Crystal record: Y2Ni2Sn (P4/mbm)

The starting structure is a calculated one from the Open Quantum Materials Database.

VASP relaxed the cell in r2SCAN, with PBE PAW potentials (Ni, Y_sv, Sn_d), a 450 eV cutoff, Gaussian smearing of 0.1 eV. A copy was also relaxed with PBEsol (VASP) and the machine-learned potential SevenNet-l3i5.

Computing times, on virtual CPUs of a shared Intel Xeon server
Method | k-points | One run
r2SCAN (VASP) | 4×4×8 | not given
r2SCAN (GPAW) | 4×4×8 | 4.1 min on 8 CPUs
PBEsol (VASP) | 4×4×8 | not given
MS-B86bl (VASP) | 4×4×8 | not given
SevenNet-l3i5 | n/a | under 1 s on 1 CPU
One run is the wall time to compute the 10-atom cell from scratch, at fixed geometry with those k-points, plus any analysis of its bands, orbitals and charges, which differs between methods.

The properties listed below are for a state with no moment on Ni. The density of states is a broadened average over interpolated bands, and can be 20% or more from the value at the Fermi level itself.

The crystal is tetragonal (P4/mbm). Its primitive cell in POSCAR format:
Y2Ni2Sn
1.0
7.3578 0 0
0 7.3578 0
0 0 3.6501
Ni Y Sn
4 4 2
Direct
0.3817 0.8817 0.5
0.6183 0.1183 0.5
0.1183 0.3817 0.5
0.8817 0.6183 0.5
0.1762 0.6762 0
0.8238 0.3238 0
0.3238 0.1762 0
0.6762 0.8238 0
0 0 0.5
0.5 0.5 0.5

At 0 K, SevenNet-l3i5 finds no imaginary vibration in a supercell of 20 atoms.

Property | Method and value
Formation energy (eV/atom) | r2SCAN gives −0.597, PBEsol gives −0.626, SevenNet-l3i5 gives −0.607
Volume per atom (Å³) | r2SCAN gives 19.76, PBEsol gives 19.13, SevenNet-l3i5 gives 20.15
Bulk modulus (GPa) | SevenNet-l3i5 gives 88
Density of states at E_F (states/eV per atom) | r2SCAN gives 0.57, PBEsol gives 0.64

It has no band gap in r2SCAN, and the states at the Fermi level are mainly Ni d and Y d.